Crystal record: CaSrAgGa (F-43m)

This crystal was derived from CaMgAgGa (F-43m) by replacing Mg by Sr.

How was it computed?
We optimised the atoms and lattice with plane-wave r2SCAN in our DFT code, keeping the symmetry. For comparison we relaxed it with PBEsol (our DFT code).

Computing times, on virtual CPUs of a shared AMD EPYC server
Method | k-points | One run
r2SCAN (our DFT code) | 9×9×9 | 34 s on 1 CPU
PBEsol (our DFT code) | 9×9×9 | 23 s on 1 CPU
MS0 (VASP) | 9×9×9 | not given
MS2 (GPAW) | 9×9×9 | not given
HSE06 (our DFT code) | 7×7×7 | 43 s on 4 CPUs
One run is the wall time to compute the 4-atom cell from scratch, at fixed geometry with those k-points, plus any analysis of its bands, orbitals and charges, which differs between methods.

The plasma energy is the unscreened one, from the bands' slopes on the Fermi surface, which was sampled on a fine grid of its own, and not on the k-mesh. It is not the plasmon's energy, which is shifted by transitions between bands. Among metals that have been measured, Drude fits to optical data mostly come within 10% of such values for simple and noble metals. They are up to about 40% lower for transition metals and their compounds, and lower still for strongly correlated ones. The resistivity is only the part that phonons cause in a perfect, ordered crystal, by the Boltzmann equation with harmonic phonons and no thermal expansion. ABINIT's is scaled to our DFT code's PBEsol plasma energy. In tests, half of 74 compounds measured 1.1 to 2 times r2SCAN's value, or 1.2 to 2.1 times PBEsol's, in part from their defects. A quarter measured more, carbides often several times as much, and a few about a third less than was computed.

What does the calculation predict?
Formation energy (eV/atom): r2SCAN gives −0.322, PBEsol gives −0.303
Volume per atom (Å³): r2SCAN gives 27.10, PBEsol gives 26.09
Resistivity from phonons at 300 K (mean over directions), in μΩ cm: r2SCAN gives 27.9, PBEsol gives 28.8
Drude plasma energy (mean over directions), in eV: r2SCAN gives 4.79, PBEsol gives 4.64

It has no band gap in r2SCAN, and the states at the Fermi level are mainly Ga p. It has none in HSE06 either.

What is known of its stability?
At 0 K, r2SCAN finds no imaginary vibration in a supercell of 108 atoms.

Where are the atoms?
The crystal is cubic, F-43m (No. 216), with a = 7.568 Å. Its sites are Sr 4b (0, 0, 1/2); Ca 4a (0, 0, 0); Ga 4d (1/4, 1/4, 3/4); Ag 4c (1/4, 1/4, 1/4).